Relaxed structures: Na2H4AlO4Cl

In Na2H4AlO4Cl, one O atom in 16 was replaced by N or F. All runs used one cell of 48 atoms, in which the atoms and the lattice relaxed.

N substituting for O in Na2H4AlO4Cl (P4/nmm), 1 in 16, spin-polarized, relaxed in PBEsol:
48
Lattice="0 -7.6194 -5.0132 -7.5042 -0.0131 -4.9929 7.5042 -0.0131 -4.9929" pbc="T T T"
O -1.371 -7.641 -13.604
O 1.441 -7.626 -13.59
H 2.245 -7.636 -13.024
Al 0.028 -7.636 -12.514
H 0.027 -5.422 -12.014
Cl -3.752 -7.629 -11.462
O 0.02 -6.222 -11.441
Na -1.892 -5.782 -10.097
Na 1.877 -5.742 -10.008
Na -1.891 -1.947 -9.99
Na 1.861 -1.911 -9.972
O -1.441 -7.613 -8.597
O 1.371 -7.628 -8.611
O 3.752 -5.237 -8.598
Cl -0.031 -3.819 -8.567
O 3.752 -2.409 -8.583
N -3.752 -5.28 -8.529
O -3.752 -2.37 -8.526
H -2.245 -7.623 -8.031
H 3.752 -6.04 -8.03
H -3.752 -1.551 -7.981
H 3.752 -1.623 -7.991
H -2.179 -0.031 -8.03
H -3.752 -6.097 -7.885
Al -0.028 -7.622 -7.521
Al 3.752 -3.828 -7.516
Al -3.752 -3.764 -7.433
H -0.027 -5.408 -7.021
H -5.968 -3.776 -6.955
H -1.536 -3.776 -6.955
H 1.54 -3.819 -7.004
H 5.964 -3.819 -7.004
H 0 -2.227 -6.989
O -0.02 -6.209 -6.448
O -5.175 -3.784 -6.37
O -2.329 -3.784 -6.37
O 2.343 -3.833 -6.437
O 5.161 -3.833 -6.437
O 0.013 -1.424 -6.421
Cl 3.752 -0.155 -6.326
Na 1.892 -5.769 -5.104
Na -1.877 -5.729 -5.015
Na -1.861 -1.898 -4.98
Na 1.891 -1.934 -4.997
Cl 0.031 -3.806 -3.574
H 2.179 -0.018 -3.037
H 0 -2.214 -1.996
O -0.013 -1.411 -1.428

F substituting for O in Na2H4AlO4Cl (P4/nmm), 1 in 16, relaxed in PBEsol:
48
Lattice="0 -7.6451 -5.0454 -7.7049 -0.032 -4.9973 7.7049 -0.032 -4.9973" pbc="T T T"
H 0.089 -5.496 -12.06
Cl 3.852 -7.34 -11.608
O 0.074 -6.298 -11.486
Cl -3.852 -7.678 -11.413
Na -1.803 -5.842 -10.155
Na 1.893 -1.973 -10.01
Na 1.864 -5.717 -9.94
Na 5.84 -5.717 -9.94
Na -1.821 -2.044 -9.947
O 1.376 -0.069 -8.658
O 3.852 -5.265 -8.603
Cl -0.025 -3.88 -8.602
O 3.852 -2.464 -8.611
O -3.852 -2.416 -8.627
O -1.432 -0.066 -8.565
F -3.852 -5.222 -8.42
H -3.852 -1.563 -8.127
H 3.852 -1.635 -8.089
H 2.203 -0.079 -8.132
H 3.852 -6.076 -8.043
H -2.23 -0.064 -7.987
H -3.852 -6.201 -7.6
Al 3.852 -3.864 -7.505
Al 0.006 -0.068 -7.516
Al -3.852 -3.699 -7.418
H -0.089 -5.464 -7.062
H 1.632 -3.853 -6.994
H 6.073 -3.853 -6.994
H -6.089 -3.827 -7.011
H -1.616 -3.827 -7.011
H 0.024 -2.283 -6.996
O -0.074 -6.266 -6.489
O 2.435 -3.866 -6.422
O 5.27 -3.866 -6.422
O -5.294 -3.829 -6.425
O -2.411 -3.829 -6.425
O 0.028 -1.476 -6.432
Na 1.803 -5.81 -5.158
Na -1.893 -1.941 -5.013
Na 1.821 -2.012 -4.95
O -1.376 -0.037 -3.66
Cl 0.025 -3.848 -3.605
O 1.432 -0.034 -3.568
H -2.203 -0.047 -3.135
H 2.23 -0.032 -2.99
Al -0.006 -0.036 -2.518
H -0.024 -2.251 -1.999
O -0.028 -1.444 -1.434
